Crystal record: PbZnTe2 (R-3m)

This crystal was derived from PbZnS2 (R-3m; itself made from InTe by substitution) by replacing S by Te.

Structure relaxed by PBE in the program VASP. Relaxed separately: the machine-learned potential PET-OMAD-S.

Computing times, on virtual CPUs of a shared server
Method | k-points | One run
PBE (VASP) | 11×11×11 | 2.4 min on 1 CPU
PET-OMAD-S | n/a | under 1 s on 1 CPU
One run is the wall time to compute the 4-atom cell from scratch, at fixed geometry with those k-points, plus any analysis of its bands, orbitals and charges, which differs between methods.

A machine-learned potential finds that this structure, once disturbed, distorts and gains at least 87 meV per atom. The density of states is a broadened average over interpolated bands, and can be 20% or more from the value at the Fermi level itself. The Fermi velocity is from interpolated bands, which at times puts it 10 to 20% too low.

data_PbZnTe2
_symmetry_space_group_name_H-M 'R-3m'
_symmetry_Int_Tables_number 166
_cell_length_a 4.327
_cell_length_b 4.327
_cell_length_c 21.699
_cell_angle_alpha 90
_cell_angle_beta 90
_cell_angle_gamma 120
loop_
_atom_site_label
_atom_site_fract_x
_atom_site_fract_y
_atom_site_fract_z
Te1 0 0 0.2375
Zn1 0 0 0.5
Pb1 0 0 0

Property | PBE | PET-OMAD-S
Formation energy (eV/atom) | −0.257 | −0.251
Volume per atom (Å³) | 29.31 | 27.52
Bulk modulus (GPa) | n/a | 49
Density of states at E_F (states/eV per atom) | 0.17 | n/a
Mean Fermi velocity (10⁵ m/s) | 5.5 | n/a

It has no band gap in PBE.

At 0 K, PET-OMAD-S finds no imaginary vibration in a supercell of 16 atoms.